Relaxed structures: AlSb

Hydrostatic pressure was applied to AlSb. The atoms and the lattice relaxed at each pressure.

AlSb (R-3m), unstable to distortion according to a learned potential, relaxed in LDA (GPAW) (doubtful: the k-mesh, or the interpolation on it, may be too coarse):
{"group": "R-3m", "cell": {"a": 3.217, "c": 14.617}, "sites": [["Al", "3b", 0, 0, 0.5], ["Sb", "3a", 0, 0, 0]]}

AlSb (R-3m), at 2 GPa, relaxed in LDA (GPAW) (doubtful: the k-mesh, or the interpolation on it, may be too coarse):
{"group": "R-3m", "cell": {"a": 3.184, "c": 14.49}, "sites": [["Al", "3b", 0, 0, 0.5], ["Sb", "3a", 0, 0, 0]]}

AlSb (R-3m), at 2 GPa, relaxed in rSCAN (VASP) (doubtful: the k-mesh, or the interpolation on it, may be too coarse):
{"group": "R-3m", "cell": {"a": 3.232, "c": 14.575}, "sites": [["Al", "3b", 0, 0, 0.5], ["Sb", "3a", 0, 0, 0]]}

AlSb (R-3m), at 4 GPa, relaxed in LDA (GPAW) (doubtful: the k-mesh, or the interpolation on it, may be too coarse):
{"group": "R-3m", "cell": {"a": 3.156, "c": 14.365}, "sites": [["Al", "3b", 0, 0, 0.5], ["Sb", "3a", 0, 0, 0]]}

AlSb (R-3m), at 4 GPa, relaxed in rSCAN (VASP) (doubtful: the k-mesh, or the interpolation on it, may be too coarse):
{"group": "R-3m", "cell": {"a": 3.201, "c": 14.449}, "sites": [["Al", "3b", 0, 0, 0.5], ["Sb", "3a", 0, 0, 0]]}

AlSb (R-3m), at 8 GPa, relaxed in r2SCAN (our DFT code) (doubtful: the k-mesh, or the interpolation on it, may be too coarse):
{"group": "R-3m", "cell": {"a": 3.137, "c": 14.28}, "sites": [["Al", "3b", 0, 0, 0.5], ["Sb", "3a", 0, 0, 0]]}

AlSb (R-3m), at 8 GPa, relaxed in PBEsol (VASP) (doubtful: the k-mesh, or the interpolation on it, may be too coarse):
{"group": "R-3m", "cell": {"a": 3.127, "c": 14.272}, "sites": [["Al", "3b", 0, 0, 0.5], ["Sb", "3a", 0, 0, 0]]}

AlSb (R-3m), at 8 GPa, relaxed in LDA (GPAW) (doubtful: the k-mesh, or the interpolation on it, may be too coarse):
{"group": "R-3m", "cell": {"a": 3.111, "c": 14.145}, "sites": [["Al", "3b", 0, 0, 0.5], ["Sb", "3a", 0, 0, 0]]}

AlSb (R-3m), at 8 GPa, relaxed in rSCAN (VASP) (doubtful: the k-mesh, or the interpolation on it, may be too coarse):
{"group": "R-3m", "cell": {"a": 3.149, "c": 14.235}, "sites": [["Al", "3b", 0, 0, 0.5], ["Sb", "3a", 0, 0, 0]]}
